Crystal record: NaNbI5Cl (P1)

This crystal was derived from RbNbCl6 (R-3) by replacing 83.3% of the Cl by I in an ordered pattern, then replacing Rb by Na.

The geometry is from PBEsol (VASP, 450 eV cutoff). Single-point runs followed with G0W0@r2SCAN (VASP) and the hybrid M05-2X (VASP).

Computing times, on virtual CPUs of a shared AMD EPYC server
Method | k-points | One run
PBEsol (VASP) | 4×4×4 | 3.6 min on 1 CPU
M05-2X (VASP) | 2×2×2 | 4.4 min on 4 CPUs
HSE06 (VASP) | 2×2×2 | 3.3 min on 4 CPUs
G0W0@r2SCAN (VASP) | 2×2×2 | 6.8 min on 16 CPUs
evGW0@r2SCAN (VASP) | 2×2×2 | 20 min on 16 CPUs
One run is the wall time to compute the 8-atom cell from scratch, at fixed geometry with those k-points, plus any analysis of its bands, orbitals and charges, which differs between methods.

An atom moved by 1.9 Å as the cell relaxed, so its bonds may not be those that it was built with. The cell's proportions changed by 82% as it relaxed. The G0W0@r2SCAN gap is rough, as its basis and k-mesh aren't fully converged. Spin-orbit coupling is left out of the properties listed below, though the crystal holds I. The formation energy's elemental references include the I2 molecule. M05-2X is a global hybrid meta-GGA of the Minnesota family, with many parameters that were fitted to molecules. M05-2X typically makes a semiconductor's gap 2.1 eV too wide.

The crystal is triclinic (P1). Its primitive cell in extended XYZ format, in Å:
8
Lattice="6.4972 3.6615 1.3692 -6.5256 2.3422 2.7151 -1.0634 -6.7962 2.8927" pbc="T T T"
I -1.829 2.014 2.443
I 1.405 0.071 1.65
I -2.509 -0.273 5.499
I -2.056 -1.816 1.965
I -5.53 -2.235 3.847
Cl 0.577 -2.056 4.426
Na 0.187 4.034 3.734
Nb -0.591 -0.169 3.572

Property | Method and value
Band gap (eV) | PBEsol gives 0.58, G0W0@r2SCAN gives 1.53, M05-2X gives 3.66
Formation energy (eV/atom) | PBEsol gives −0.929
Volume per atom (Å³) | PBEsol gives 35.82
Harmonic-mean hole mass (m_e) | PBEsol gives 0.51

In PBEsol the gap is nearly direct; the valence edge is mainly I p; the conduction edge is mainly Nb d. The self-consistent evGW0@r2SCAN in the program VASP gives a band gap of 1.76 eV. r2SCAN in the program GPAW has no result, as its relaxation didn't settle in 14 steps. r2SCAN in the program VASP has no result, as its relaxation didn't settle in 14 steps.